Relaxed structures: Mg2Y6Ga3Si

Biaxial strain was applied to Mg2Y6Ga3Si in the (001) plane. Positive strain is tensile. The atoms and the rest of the lattice relaxed, so that the only stress is the imposed one.

Mg2Y6Ga3Si (I4mm), relaxed in HISS:
{"group": "I4mm", "cell": {"a": 5.135, "c": 21.73}, "sites": [["Ga", "2a", 0, 0, 0.4164], ["Ga", "2a", 0, 0, 0.5837], ["Ga", "2a", 0, 0, 0.9145], ["Mg", "2a", 0, 0, 0.2508], ["Mg", "2a", 0, 0, 0.7498], ["Si", "2a", 0, 0, 0.0833], ["Y", "4b", 0, 0.5, 0.0014], ["Y", "4b", 0, 0.5, 0.1602], ["Y", "4b", 0, 0.5, 0.3391]]}

Mg2Y6Ga3Si (I4mm), relaxed in HSE06:
{"group": "I4mm", "cell": {"a": 5.134, "c": 21.769}, "sites": [["Ga", "2a", 0, 0, 0.4165], ["Ga", "2a", 0, 0, 0.5836], ["Ga", "2a", 0, 0, 0.9145], ["Mg", "2a", 0, 0, 0.2507], ["Mg", "2a", 0, 0, 0.7498], ["Si", "2a", 0, 0, 0.0832], ["Y", "4b", 0, 0.5, 0.0014], ["Y", "4b", 0, 0.5, 0.1604], ["Y", "4b", 0, 0.5, 0.339]]}

Mg2Y6Ga3Si (I4mm), -0.8% biaxial strain in the (001) plane, relaxed in r2SCAN:
{"group": "I4mm", "cell": {"a": 5.097, "c": 21.997}, "sites": [["Ga", "2a", 0, 0, 0.4175], ["Ga", "2a", 0, 0, 0.5828], ["Ga", "2a", 0, 0, 0.9154], ["Mg", "2a", 0, 0, 0.2507], ["Mg", "2a", 0, 0, 0.7498], ["Si", "2a", 0, 0, 0.0823], ["Y", "4b", 0, 0.5, 0.0012], ["Y", "4b", 0, 0.5, 0.1592], ["Y", "4b", 0, 0.5, 0.3403]]}

Mg2Y6Ga3Si (I4mm), -0.8% biaxial strain in the (001) plane, relaxed in PBEsol:
{"group": "I4mm", "cell": {"a": 5.015, "c": 21.961}, "sites": [["Ga", "2a", 0, 0, 0.4183], ["Ga", "2a", 0, 0, 0.5821], ["Ga", "2a", 0, 0, 0.9163], ["Mg", "2a", 0, 0, 0.2505], ["Mg", "2a", 0, 0, 0.7498], ["Si", "2a", 0, 0, 0.0817], ["Y", "4b", 0, 0.5, 0.0012], ["Y", "4b", 0, 0.5, 0.1585], ["Y", "4b", 0, 0.5, 0.3409]]}

Mg2Y6Ga3Si (I4mm), -0.8% biaxial strain in the (001) plane, relaxed in HISS:
{"group": "I4mm", "cell": {"a": 5.094, "c": 21.911}, "sites": [["Ga", "2a", 0, 0, 0.4165], ["Ga", "2a", 0, 0, 0.5835], ["Ga", "2a", 0, 0, 0.9147], ["Mg", "2a", 0, 0, 0.2508], ["Mg", "2a", 0, 0, 0.7498], ["Si", "2a", 0, 0, 0.0831], ["Y", "4b", 0, 0.5, 0.0014], ["Y", "4b", 0, 0.5, 0.1602], ["Y", "4b", 0, 0.5, 0.3392]]}

Mg2Y6Ga3Si (I4mm), -0.8% biaxial strain in the (001) plane, relaxed in HSE06:
{"group": "I4mm", "cell": {"a": 5.093, "c": 21.962}, "sites": [["Ga", "2a", 0, 0, 0.4167], ["Ga", "2a", 0, 0, 0.5835], ["Ga", "2a", 0, 0, 0.9148], ["Mg", "2a", 0, 0, 0.2507], ["Mg", "2a", 0, 0, 0.7498], ["Si", "2a", 0, 0, 0.083], ["Y", "4b", 0, 0.5, 0.0014], ["Y", "4b", 0, 0.5, 0.1603], ["Y", "4b", 0, 0.5, 0.3391]]}

Mg2Y6Ga3Si (I4mm), -1.6% biaxial strain in the (001) plane, relaxed in r2SCAN:
{"group": "I4mm", "cell": {"a": 5.056, "c": 22.261}, "sites": [["Ga", "2a", 0, 0, 0.418], ["Ga", "2a", 0, 0, 0.5823], ["Ga", "2a", 0, 0, 0.9159], ["Mg", "2a", 0, 0, 0.2507], ["Mg", "2a", 0, 0, 0.7498], ["Si", "2a", 0, 0, 0.0819], ["Y", "4b", 0, 0.5, 0.0012], ["Y", "4b", 0, 0.5, 0.1588], ["Y", "4b", 0, 0.5, 0.3407]]}

Mg2Y6Ga3Si (I4mm), -1.6% biaxial strain in the (001) plane, relaxed in PBEsol:
{"group": "I4mm", "cell": {"a": 4.974, "c": 22.251}, "sites": [["Ga", "2a", 0, 0, 0.4187], ["Ga", "2a", 0, 0, 0.5817], ["Ga", "2a", 0, 0, 0.9168], ["Mg", "2a", 0, 0, 0.2505], ["Mg", "2a", 0, 0, 0.7497], ["Si", "2a", 0, 0, 0.0813], ["Y", "4b", 0, 0.5, 0.0012], ["Y", "4b", 0, 0.5, 0.158], ["Y", "4b", 0, 0.5, 0.3415]]}

Mg2Y6Ga3Si (I4mm), -1.6% biaxial strain in the (001) plane, relaxed in HISS:
{"group": "I4mm", "cell": {"a": 5.053, "c": 22.109}, "sites": [["Ga", "2a", 0, 0, 0.4169], ["Ga", "2a", 0, 0, 0.5832], ["Ga", "2a", 0, 0, 0.915], ["Mg", "2a", 0, 0, 0.2507], ["Mg", "2a", 0, 0, 0.7497], ["Si", "2a", 0, 0, 0.0829], ["Y", "4b", 0, 0.5, 0.0014], ["Y", "4b", 0, 0.5, 0.16], ["Y", "4b", 0, 0.5, 0.3394]]}

Mg2Y6Ga3Si (I4mm), -1.6% biaxial strain in the (001) plane, relaxed in HSE06:
{"group": "I4mm", "cell": {"a": 5.052, "c": 22.171}, "sites": [["Ga", "2a", 0, 0, 0.417], ["Ga", "2a", 0, 0, 0.5831], ["Ga", "2a", 0, 0, 0.9151], ["Mg", "2a", 0, 0, 0.2507], ["Mg", "2a", 0, 0, 0.7497], ["Si", "2a", 0, 0, 0.0828], ["Y", "4b", 0, 0.5, 0.0014], ["Y", "4b", 0, 0.5, 0.16], ["Y", "4b", 0, 0.5, 0.3393]]}

Mg2Y6Ga3Si (I4mm), -2.4% biaxial strain in the (001) plane, relaxed in r2SCAN:
{"group": "I4mm", "cell": {"a": 5.015, "c": 22.565}, "sites": [["Ga", "2a", 0, 0, 0.4186], ["Ga", "2a", 0, 0, 0.5818], ["Ga", "2a", 0, 0, 0.9165], ["Mg", "2a", 0, 0, 0.2506], ["Mg", "2a", 0, 0, 0.7497], ["Si", "2a", 0, 0, 0.0815], ["Y", "4b", 0, 0.5, 0.0012], ["Y", "4b", 0, 0.5, 0.1581], ["Y", "4b", 0, 0.5, 0.3414]]}

Mg2Y6Ga3Si (I4mm), -2.4% biaxial strain in the (001) plane, relaxed in PBEsol:
{"group": "I4mm", "cell": {"a": 4.934, "c": 22.583}, "sites": [["Ga", "2a", 0, 0, 0.4193], ["Ga", "2a", 0, 0, 0.5812], ["Ga", "2a", 0, 0, 0.9174], ["Mg", "2a", 0, 0, 0.2505], ["Mg", "2a", 0, 0, 0.7497], ["Si", "2a", 0, 0, 0.0809], ["Y", "4b", 0, 0.5, 0.0012], ["Y", "4b", 0, 0.5, 0.1572], ["Y", "4b", 0, 0.5, 0.3422]]}

Mg2Y6Ga3Si (I4mm), -2.4% biaxial strain in the (001) plane, relaxed in HISS:
{"group": "I4mm", "cell": {"a": 5.012, "c": 22.356}, "sites": [["Ga", "2a", 0, 0, 0.4175], ["Ga", "2a", 0, 0, 0.5827], ["Ga", "2a", 0, 0, 0.9156], ["Mg", "2a", 0, 0, 0.2507], ["Mg", "2a", 0, 0, 0.7497], ["Si", "2a", 0, 0, 0.0824], ["Y", "4b", 0, 0.5, 0.0014], ["Y", "4b", 0, 0.5, 0.1594], ["Y", "4b", 0, 0.5, 0.3399]]}

Mg2Y6Ga3Si (I4mm), -2.4% biaxial strain in the (001) plane, relaxed in HSE06:
{"group": "I4mm", "cell": {"a": 5.011, "c": 22.439}, "sites": [["Ga", "2a", 0, 0, 0.4177], ["Ga", "2a", 0, 0, 0.5826], ["Ga", "2a", 0, 0, 0.9157], ["Mg", "2a", 0, 0, 0.2506], ["Mg", "2a", 0, 0, 0.7496], ["Si", "2a", 0, 0, 0.0823], ["Y", "4b", 0, 0.5, 0.0015], ["Y", "4b", 0, 0.5, 0.1593], ["Y", "4b", 0, 0.5, 0.3399]]}

Mg2Y6Ga3Si (I4mm), -2.4% biaxial strain in the (001) plane, other dimensions held, relaxed in r2SCAN:
{"group": "I4mm", "cell": {"a": 5.015, "c": 21.772}, "sites": [["Ga", "2a", 0, 0, 0.4172], ["Ga", "2a", 0, 0, 0.583], ["Ga", "2a", 0, 0, 0.9153], ["Mg", "2a", 0, 0, 0.2507], ["Mg", "2a", 0, 0, 0.7499], ["Si", "2a", 0, 0, 0.0825], ["Y", "4b", 0, 0.5, 0.0011], ["Y", "4b", 0, 0.5, 0.1601], ["Y", "4b", 0, 0.5, 0.3395]]}

Mg2Y6Ga3Si (I4mm), -2.4% biaxial strain in the (001) plane, other dimensions held, relaxed in PBEsol:
{"group": "I4mm", "cell": {"a": 4.934, "c": 21.703}, "sites": [["Ga", "2a", 0, 0, 0.4178], ["Ga", "2a", 0, 0, 0.5825], ["Ga", "2a", 0, 0, 0.9161], ["Mg", "2a", 0, 0, 0.2505], ["Mg", "2a", 0, 0, 0.7498], ["Si", "2a", 0, 0, 0.082], ["Y", "4b", 0, 0.5, 0.0011], ["Y", "4b", 0, 0.5, 0.1595], ["Y", "4b", 0, 0.5, 0.34]]}

Mg2Y6Ga3Si (I4mm), -2.4% biaxial strain in the (001) plane, other dimensions held, relaxed in HISS:
{"group": "I4mm", "cell": {"a": 5.012, "c": 21.729}, "sites": [["Ga", "2a", 0, 0, 0.4164], ["Ga", "2a", 0, 0, 0.5836], ["Ga", "2a", 0, 0, 0.9147], ["Mg", "2a", 0, 0, 0.2507], ["Mg", "2a", 0, 0, 0.7499], ["Si", "2a", 0, 0, 0.0832], ["Y", "4b", 0, 0.5, 0.0013], ["Y", "4b", 0, 0.5, 0.1608], ["Y", "4b", 0, 0.5, 0.3386]]}

Mg2Y6Ga3Si (I4mm), -2.4% biaxial strain in the (001) plane, other dimensions held, relaxed in HSE06:
{"group": "I4mm", "cell": {"a": 5.011, "c": 21.769}, "sites": [["Ga", "2a", 0, 0, 0.4165], ["Ga", "2a", 0, 0, 0.5835], ["Ga", "2a", 0, 0, 0.9148], ["Mg", "2a", 0, 0, 0.2507], ["Mg", "2a", 0, 0, 0.7498], ["Si", "2a", 0, 0, 0.0831], ["Y", "4b", 0, 0.5, 0.0014], ["Y", "4b", 0, 0.5, 0.1609], ["Y", "4b", 0, 0.5, 0.3385]]}
